Computed properties of ZrSnTe4 (P3m1)

The starting structure is that of SnS2 (P6_3mc), with S replaced by Te and half of the Sn replaced by Zr in one ordered arrangement.

How was it computed?
We optimised the atoms and lattice with plane-wave r2SCAN+D3(BJ) in our DFT code, keeping the symmetry. We then ran the hybrid HSE12+SOC (our DFT code) on the result. For comparison we relaxed it with the hybrid HSE06+D3(BJ) (our DFT code) and rVV10 (our DFT code).

Computing times, on virtual CPUs of a shared AMD EPYC server
Method | k-points | One run
r2SCAN+D3(BJ) (our DFT code) | 10×10×3 | 61 s on 1 CPU
r2SCAN+D3(BJ) (VASP) | 10×10×3 | not given
rVV10 (our DFT code) | 10×10×3 | 50 s on 1 CPU
r2SCAN+rVV10 (VASP) | 10×10×3 | not given
HSE12+SOC (our DFT code) | 8×8×3 | 4 min on 16 CPUs
HSE06+D3(BJ) (our DFT code) | 8×8×3 | 61 s on 4 CPUs
One run is the wall time to compute the 6-atom cell from scratch, at fixed geometry with those k-points, plus any analysis of its bands, orbitals and charges, which differs between methods.

HSE06+D3(BJ) (our DFT code): In tests on layered crystals, this functional made a layer's own lattice about 1% too small, and put the layers about 3% too close. HSE06+D3(BJ) tends to make a metal's bands too wide and its moments too large, so a GGA is often nearer to measurement. HSE12+SOC tends to make a metal's bands too wide and its moments too large, so a GGA is often nearer to measurement. HSE12 is a refit of the screened hybrid HSE06, with more exact exchange. The density of states is a broadened average over interpolated bands, and can be 20% or more from the value at the Fermi level itself.

Where are the atoms?
The crystal is trigonal (P3m1). Its primitive cell in POSCAR format:
ZrSnTe4
1.0
4.0526 0 0
-2.0263 3.5097 0
0 0 13.6059
Zr Sn Te
1 1 4
Direct
0.3333 0.6667 0.6275
0.6667 0.3333 0.1229
0.6667 0.3333 0.7551
0.3333 0.6667 0.2522
0 0 0.9931
0 0 0.4992

What is known of its stability?
At 0 K, r2SCAN+D3(BJ) finds no imaginary vibration at the zone centre.

What does the calculation predict?
Property | r2SCAN+D3(BJ) | HSE06+D3(BJ) | rVV10 | HSE12+SOC
Formation energy (eV/atom) | −0.592 | −0.579 | −0.438 | n/a
Volume per atom (Å³) | 32.25 | 29.34 | 33.03 | n/a
Bulk modulus (GPa) | n/a | 35 | 28 | n/a
Density of states at E_F (states/eV per atom) | 0.25 | 0.21 | 0.43 | 0.12
Shear modulus (GPa) | n/a | 19 | 8 | n/a
Highest phonon at Γ (cm⁻¹) | 211 | 229 | 193 | n/a

It has no band gap in r2SCAN+D3(BJ), and the states at the Fermi level are mainly Te p. It has none in HSE12+SOC or HSE06+D3(BJ) either.